Relaxed structures: WMo3S7Te

In WMo3S7Te, one Mo atom in 9 (site 3 of 3) was replaced by Sc, V or Sb. All runs used one cell of 36 atoms, in which the atoms and the lattice relaxed.

Sc substituting for Mo (site 3 of 3) in WMo3S7Te (P3m1), 1 in 9, relaxed in PBE+D3(BJ) (VASP):
{"group": "P31m", "cell": {"a": 5.528, "c": 24.775}, "sites": [["Mo", "1a", 0, 0, 0.3779], ["Mo", "2b", "1/3", "2/3", 0.3779], ["Mo", "2b", "1/3", "2/3", 0.8611], ["Mo", "3c", 0, 0.3333, 0.6203], ["S", "1a", 0, 0, 0.0716], ["S", "1a", 0, 0, 0.1978], ["S", "1a", 0, 0, 0.5577], ["S", "1a", 0, 0, 0.6828], ["S", "2b", "1/3", "2/3", 0.0716], ["S", "2b", "1/3", "2/3", 0.1978], ["S", "2b", "1/3", "2/3", 0.5577], ["S", "2b", "1/3", "2/3", 0.6829], ["S", "3c", 0, 0.3333, 0.4406], ["S", "3c", 0, "1/3", 0.3153], ["S", "3c", 0, 0.3531, 0.7971], ["Sc", "1a", 0, 0, 0.8544], ["Te", "3c", 0, 0.3361, 0.9453], ["W", "3c", 0, 0.3333, 0.1347]]}

V substituting for Mo (site 3 of 3) in WMo3S7Te (P3m1), 1 in 9, relaxed in PBE+D3(BJ) (VASP):
{"group": "P31m", "cell": {"a": 5.523, "c": 24.497}, "sites": [["Mo", "1a", 0, 0, 0.3776], ["Mo", "2b", "1/3", "2/3", 0.3776], ["Mo", "2b", "1/3", "2/3", 0.8607], ["Mo", "3c", 0, 0.3334, 0.6231], ["S", "1a", 0, 0, 0.0676], ["S", "1a", 0, 0, 0.1952], ["S", "1a", 0, 0, 0.5597], ["S", "1a", 0, 0, 0.6863], ["S", "2b", "1/3", "2/3", 0.0676], ["S", "2b", "1/3", "2/3", 0.1952], ["S", "2b", "1/3", "2/3", 0.5597], ["S", "2b", "1/3", "2/3", 0.6864], ["S", "3c", 0, 0.3237, 0.8015], ["S", "3c", 0, 0.3333, 0.441], ["S", "3c", 0, "1/3", 0.3143], ["Te", "3c", 0, 0.3301, 0.9414], ["V", "1a", 0, 0, 0.8608], ["W", "3c", 0, 0.3334, 0.1314]]}

Sb substituting for Mo (site 3 of 3) in WMo3S7Te (P3m1), 1 in 9, relaxed in PBE+D3(BJ) (VASP):
{"group": "P31m", "cell": {"a": 5.538, "c": 25.007}, "sites": [["Mo", "1a", 0, 0, 0.3778], ["Mo", "2b", "1/3", "2/3", 0.3778], ["Mo", "2b", "1/3", "2/3", 0.8649], ["Mo", "3c", 0, 0.333, 0.6179], ["S", "1a", 0, 0, 0.0744], ["S", "1a", 0, 0, 0.1993], ["S", "1a", 0, 0, 0.556], ["S", "1a", 0, 0, 0.6803], ["S", "2b", "1/3", "2/3", 0.0746], ["S", "2b", "1/3", "2/3", 0.1994], ["S", "2b", "1/3", "2/3", 0.556], ["S", "2b", "1/3", "2/3", 0.6797], ["S", "3c", 0, 0.3333, 0.3159], ["S", "3c", 0, 0.3333, 0.4398], ["S", "3c", 0, 0.3862, 0.7959], ["Sb", "1a", 0, 0, 0.8452], ["Te", "3c", 0, 0.3378, 0.9477], ["W", "3c", 0, 0.3334, 0.1369]]}
